Relaxed structures: BiSb3Te6

One point defect at a time was put into a sheet of BiSb3Te6: Te-on-Sb antisite (site 1 of 3); Sb vacancy (site 2 of 3); Sb-on-Te antisite (site 5 of 6). The perfect cell has 20 atoms. Its lattice was held, and the atoms relaxed.

A sheet of BiSb3Te6, relaxed in LDA (GPAW):
20
Lattice="0 -8.4296 0 7.312 4.2148 0 0 0 20.4071" pbc="T T F"
Te 1.204 -6.322 6.526
Te 4.885 -4.215 6.547
Te 1.204 -2.107 6.526
Te 4.885 0 6.547
Sb 2.438 -4.215 8.178
Sb 6.089 -2.107 8.246
Sb 2.438 0 8.178
Sb 6.089 2.107 8.246
Te 3.632 -6.322 10.137
Te 3.632 -2.107 10.137
Te 0.025 -4.215 10.163
Te 0.025 0 10.163
Sb 1.209 -6.322 12.148
Bi 4.884 -4.215 12.146
Sb 1.209 -2.107 12.148
Bi 4.884 0 12.146
Te 2.367 -4.215 13.846
Te 2.367 0 13.846
Te 6.171 -2.107 13.881
Te 6.171 2.107 13.881

A neutral Te-on-Sb antisite (site 1 of 3) in a sheet of BiSb3Te6, 20-atom cell, spin-polarized, relaxed in LDA (GPAW):
20
Lattice="0 -8.4296 0 7.312 4.2148 0 0 0 20.4071" pbc="T T F"
Te 1.087 -6.027 6.486
Te 1.087 -2.402 6.486
Te 5.013 0 6.532
Te 4.896 -4.215 6.624
Te 2.397 0 7.704
Sb 2.479 -4.215 8.322
Sb 6.078 -2.118 8.362
Sb 6.078 2.118 8.362
Te 3.61 -2.038 10.129
Te 0.106 0 10.129
Te 3.61 2.038 10.129
Te 0.027 -4.215 10.226
Bi 4.888 -4.215 12.006
Sb 1.218 -6.31 12.215
Sb 1.218 -2.119 12.215
Bi 4.899 0 12.225
Te 2.425 -4.215 13.843
Te 6.167 -2.146 13.878
Te 2.356 0 13.886
Te 6.167 2.146 13.878

A neutral Sb vacancy (site 2 of 3) in a sheet of BiSb3Te6, 20-atom cell, spin-polarized, relaxed in LDA (GPAW):
19
Lattice="0 -8.4296 0 7.312 4.2148 0 0 0 20.4071" pbc="T T F"
Te 1.206 -6.322 6.543
Te 4.951 -4.364 6.766
Te 1.013 -2.107 6.778
Te 4.951 0.149 6.766
Sb 2.44 -4.19 8.174
Sb 6.039 -2.107 8.195
Sb 2.44 -0.025 8.174
Te 3.64 -2.107 10.124
Te 3.734 2.107 10.126
Te 7.287 0.086 10.159
Te 7.287 4.129 10.159
Sb 1.225 -6.322 11.789
Sb 1.216 -2.107 12.139
Bi 4.891 -4.22 12.179
Bi 4.891 0.005 12.179
Te 2.306 -4.327 13.745
Te 2.306 0.112 13.745
Te 6.315 -2.107 13.776
Te 6.198 2.107 13.899

A neutral Sb-on-Te antisite (site 5 of 6) in a sheet of BiSb3Te6, 20-atom cell, relaxed in LDA (GPAW):
20
Lattice="0 -8.4296 0 7.312 4.2148 0 0 0 20.4071" pbc="T T F"
Te 1.215 -6.322 6.537
Te 4.87 -4.206 6.532
Te 1.223 -2.107 6.521
Te 4.87 -0.009 6.532
Sb 2.446 -4.202 8.219
Sb 2.446 -0.013 8.219
Sb 6.088 2.107 8.171
Sb 6.075 -2.107 8.252
Te 0.006 -4.201 10.141
Te 3.642 -2.107 10.077
Te 0.006 -0.013 10.141
Te 3.657 2.107 10.115
Sb 1.21 -6.322 12.053
Bi 4.917 -4.268 12.234
Sb 1.142 -2.107 12.212
Bi 4.917 0.053 12.234
Te 2.346 -4.235 13.817
Te 2.346 0.02 13.817
Te 6.211 -2.107 13.858
Sb 6.176 2.107 13.954
